Relaxed structures: TiS

Hydrostatic pressure was applied to TiS. The atoms and the lattice relaxed at each pressure.

TiS (P-6m2), relaxed in vdW-DF3-opt2 (Quantum ESPRESSO):
{"group": "P-6m2", "cell": {"a": 3.245, "c": 3.21}, "sites": [["S", "1b", 0, 0, 0.5], ["Ti", "1e", "2/3", "1/3", 0]]}

TiS (P-6m2), relaxed in LAK (VASP):
{"group": "P-6m2", "cell": {"a": 3.3, "c": 3.245}, "sites": [["S", "1b", 0, 0, 0.5], ["Ti", "1e", "2/3", "1/3", 0]]}

TiS (P-6m2), relaxed in HSE06 (VASP):
{"group": "P-6m2", "cell": {"a": 3.233, "c": 3.189}, "sites": [["S", "1b", 0, 0, 0.5], ["Ti", "1e", "2/3", "1/3", 0]]}

TiS (P-6m2), at 4 GPa, relaxed in r2SCAN (VASP):
{"group": "P-6m2", "cell": {"a": 3.235, "c": 3.197}, "sites": [["S", "1b", 0, 0, 0.5], ["Ti", "1e", "2/3", "1/3", 0]]}

TiS (P-6m2), at 4 GPa, relaxed in PBEsol (Quantum ESPRESSO):
{"group": "P-6m2", "cell": {"a": 3.189, "c": 3.169}, "sites": [["S", "1b", 0, 0, 0.5], ["Ti", "1e", "2/3", "1/3", 0]]}

TiS (P-6m2), at 4 GPa, relaxed in LDA (GPAW):
{"group": "P-6m2", "cell": {"a": 3.167, "c": 3.146}, "sites": [["S", "1b", 0, 0, 0.5], ["Ti", "1e", "2/3", "1/3", 0]]}

TiS (P-6m2), at 4 GPa, relaxed in vdW-DF3-opt2 (Quantum ESPRESSO):
{"group": "P-6m2", "cell": {"a": 3.212, "c": 3.192}, "sites": [["S", "1b", 0, 0, 0.5], ["Ti", "1e", "2/3", "1/3", 0]]}

TiS (P-6m2), at 4 GPa, relaxed in LAK (VASP):
{"group": "P-6m2", "cell": {"a": 3.265, "c": 3.228}, "sites": [["S", "1b", 0, 0, 0.5], ["Ti", "1e", "2/3", "1/3", 0]]}

TiS (P-6m2), at 4 GPa, relaxed in HSE06 (VASP):
{"group": "P-6m2", "cell": {"a": 3.203, "c": 3.171}, "sites": [["S", "1b", 0, 0, 0.5], ["Ti", "1e", "2/3", "1/3", 0]]}

TiS (P-6m2), at 8 GPa, relaxed in r2SCAN (VASP):
{"group": "P-6m2", "cell": {"a": 3.205, "c": 3.181}, "sites": [["S", "1b", 0, 0, 0.5], ["Ti", "1e", "2/3", "1/3", 0]]}

TiS (P-6m2), at 8 GPa, relaxed in PBEsol (Quantum ESPRESSO):
{"group": "P-6m2", "cell": {"a": 3.161, "c": 3.154}, "sites": [["S", "1b", 0, 0, 0.5], ["Ti", "1e", "2/3", "1/3", 0]]}

TiS (P-6m2), at 8 GPa, relaxed in LDA (GPAW):
{"group": "P-6m2", "cell": {"a": 3.141, "c": 3.133}, "sites": [["S", "1b", 0, 0, 0.5], ["Ti", "1e", "2/3", "1/3", 0]]}

TiS (P-6m2), at 8 GPa, relaxed in vdW-DF3-opt2 (Quantum ESPRESSO):
{"group": "P-6m2", "cell": {"a": 3.183, "c": 3.176}, "sites": [["S", "1b", 0, 0, 0.5], ["Ti", "1e", "2/3", "1/3", 0]]}

TiS (P-6m2), at 8 GPa, relaxed in LAK (VASP):
{"group": "P-6m2", "cell": {"a": 3.234, "c": 3.21}, "sites": [["S", "1b", 0, 0, 0.5], ["Ti", "1e", "2/3", "1/3", 0]]}

TiS (P-6m2), at 8 GPa, relaxed in HSE06 (VASP):
{"group": "P-6m2", "cell": {"a": 3.175, "c": 3.156}, "sites": [["S", "1b", 0, 0, 0.5], ["Ti", "1e", "2/3", "1/3", 0]]}

TiS (P-6m2), at 16 GPa, relaxed in r2SCAN (VASP):
{"group": "P-6m2", "cell": {"a": 3.155, "c": 3.152}, "sites": [["S", "1b", 0, 0, 0.5], ["Ti", "1e", "2/3", "1/3", 0]]}

TiS (P-6m2), at 16 GPa, relaxed in PBEsol (Quantum ESPRESSO):
{"group": "P-6m2", "cell": {"a": 3.112, "c": 3.129}, "sites": [["S", "1b", 0, 0, 0.5], ["Ti", "1e", "2/3", "1/3", 0]]}

TiS (P-6m2), at 16 GPa, relaxed in LDA (GPAW):
{"group": "P-6m2", "cell": {"a": 3.094, "c": 3.11}, "sites": [["S", "1b", 0, 0, 0.5], ["Ti", "1e", "2/3", "1/3", 0]]}

TiS (P-6m2), at 16 GPa, relaxed in vdW-DF3-opt2 (Quantum ESPRESSO):
{"group": "P-6m2", "cell": {"a": 3.132, "c": 3.15}, "sites": [["S", "1b", 0, 0, 0.5], ["Ti", "1e", "2/3", "1/3", 0]]}

TiS (P-6m2), at 16 GPa, relaxed in LAK (VASP):
{"group": "P-6m2", "cell": {"a": 3.184, "c": 3.176}, "sites": [["S", "1b", 0, 0, 0.5], ["Ti", "1e", "2/3", "1/3", 0]]}

TiS (P-6m2), at 16 GPa, relaxed in HSE06 (VASP):
{"group": "P-6m2", "cell": {"a": 3.127, "c": 3.129}, "sites": [["S", "1b", 0, 0, 0.5], ["Ti", "1e", "2/3", "1/3", 0]]}
